Relaxed structures: TiSi2

Films of TiSi2 with (001) faces were cut to different thicknesses. Each has the bulk's composition, and bare surfaces. The in-plane lattice was held at the bulk's, and all atoms relaxed.

The (001) surface of TiSi2 (Cmcm), 3.6 Å film, relaxed in PBE (GPAW):
6
Lattice="3.5509 0 0 -1.7755 6.7892 0 0 0 14.7909" pbc="T T F"
Si 1.775 0.614 6.382
Si 0 3.485 6.613
Ti 1.775 5.473 6.605
Ti 0 1.316 8.186
Si 1.775 3.304 8.178
Si 0 6.176 8.409

The (001) surface of TiSi2 (Cmcm), 5.4 Å film, relaxed in PBE (GPAW):
9
Lattice="3.5509 0 0 -1.7755 6.7892 0 0 0 16.5819" pbc="T T F"
Si 1.775 0.663 6.399
Si 0 3.443 6.535
Ti 1.775 5.458 6.539
Ti 0 1.376 8.291
Si 1.775 3.434 8.291
Si 0 6.013 8.291
Si 0 3.443 10.047
Ti 1.775 5.458 10.043
Si 1.775 0.663 10.183

The (001) surface of TiSi2 (Cmcm), 7.2 Å film, relaxed in PBE (GPAW):
12
Lattice="3.5509 0 0 -1.7755 6.7892 0 0 0 18.3728" pbc="T T F"
Si 1.775 0.594 6.394
Si 0 3.397 6.523
Ti 1.775 5.429 6.583
Ti 0 1.36 8.242
Si 1.775 3.401 8.23
Si 0 5.974 8.312
Si 1.775 0.815 10.06
Si 0 3.388 10.143
Ti 1.775 5.429 10.13
Ti 0 1.36 11.79
Si 1.775 3.393 11.85
Si 0 6.196 11.978

The (001) surface of TiSi2 (Cmcm), 9.0 Å film, relaxed in PBE (GPAW):
15
Lattice="3.5509 0 0 -1.7755 6.7892 0 0 0 20.1637" pbc="T T F"
Si 1.775 0.647 6.375
Si 0 3.419 6.505
Ti 1.775 5.439 6.575
Si 1.775 3.415 8.23
Ti 0 1.384 8.261
Si 0 6.031 8.29
Si 1.775 0.846 10.082
Si 0 3.394 10.082
Ti 1.775 5.412 10.082
Ti 0 1.384 11.903
Si 1.775 3.415 11.934
Si 0 6.031 11.874
Ti 1.775 5.439 13.589
Si 0 3.419 13.658
Si 1.775 0.647 13.789
